Relaxed structures: TiO2

Films of TiO2 with (100) faces were cut to different thicknesses. Each has the bulk's composition, and bare surfaces. The in-plane lattice was held at the bulk's, and all atoms relaxed.

The (100) surface of TiO2 (Pbcn), 4.5 Å film, relaxed in PBEsol:
12
Lattice="5.4948 0 0 0 4.879 0 0 0 17.3421" pbc="T T F"
O 0.5 0.301 6.51
O 4.995 2.74 6.51
Ti 4.895 1.334 7.583
Ti 0.599 3.774 7.583
O 0.659 2.025 8.681
O 3.406 2.025 8.661
O 2.088 4.464 8.661
O 4.836 4.464 8.681
Ti 2.148 1.334 9.76
Ti 3.347 3.774 9.76
O 3.247 0.301 10.833
O 2.248 2.74 10.833

The (100) surface of TiO2 (Pbcn), 6.8 Å film, relaxed in PBEsol:
18
Lattice="5.4948 0 0 0 4.879 0 0 0 19.6109" pbc="T T F"
O 0.515 0.392 6.518
O 4.98 2.831 6.518
Ti 4.876 1.423 7.583
Ti 0.619 3.863 7.583
O 0.712 2.087 8.621
O 4.782 4.527 8.621
O 3.381 2.06 8.73
O 2.114 4.5 8.73
Ti 1.985 1.22 9.805
Ti 3.51 3.659 9.805
O 3.381 0.379 10.881
O 2.114 2.819 10.881
O 0.712 0.352 10.99
O 4.782 2.792 10.99
Ti 4.876 1.016 12.028
Ti 0.619 3.456 12.028
O 0.515 2.048 13.092
O 4.98 4.487 13.092

The (100) surface of TiO2 (Pbcn), 11.3 Å film, relaxed in PBEsol:
30
Lattice="5.4948 0 0 0 4.879 0 0 0 24.1486" pbc="T T F"
O 0.508 0.391 6.517
O 4.987 2.83 6.517
Ti 4.864 1.427 7.581
Ti 0.631 3.866 7.581
O 0.714 2.086 8.618
O 4.781 4.525 8.618
O 3.388 2.064 8.735
O 2.107 4.503 8.735
Ti 1.894 1.147 9.817
Ti 3.601 3.586 9.817
O 3.402 0.408 10.849
O 2.093 2.848 10.849
O 0.659 0.4 11.038
O 4.836 2.84 11.038
Ti 4.58 1.22 12.074
Ti 0.914 3.659 12.074
O 0.659 2.039 13.111
O 4.836 4.479 13.111
O 3.402 2.031 13.3
O 2.093 4.471 13.3
Ti 1.894 1.293 14.331
Ti 3.601 3.732 14.331
O 3.388 0.376 15.414
O 2.107 2.815 15.414
O 0.714 0.354 15.53
O 4.781 2.793 15.53
Ti 4.864 1.013 16.568
Ti 0.631 3.452 16.568
O 0.508 2.049 17.632
O 4.987 4.488 17.632
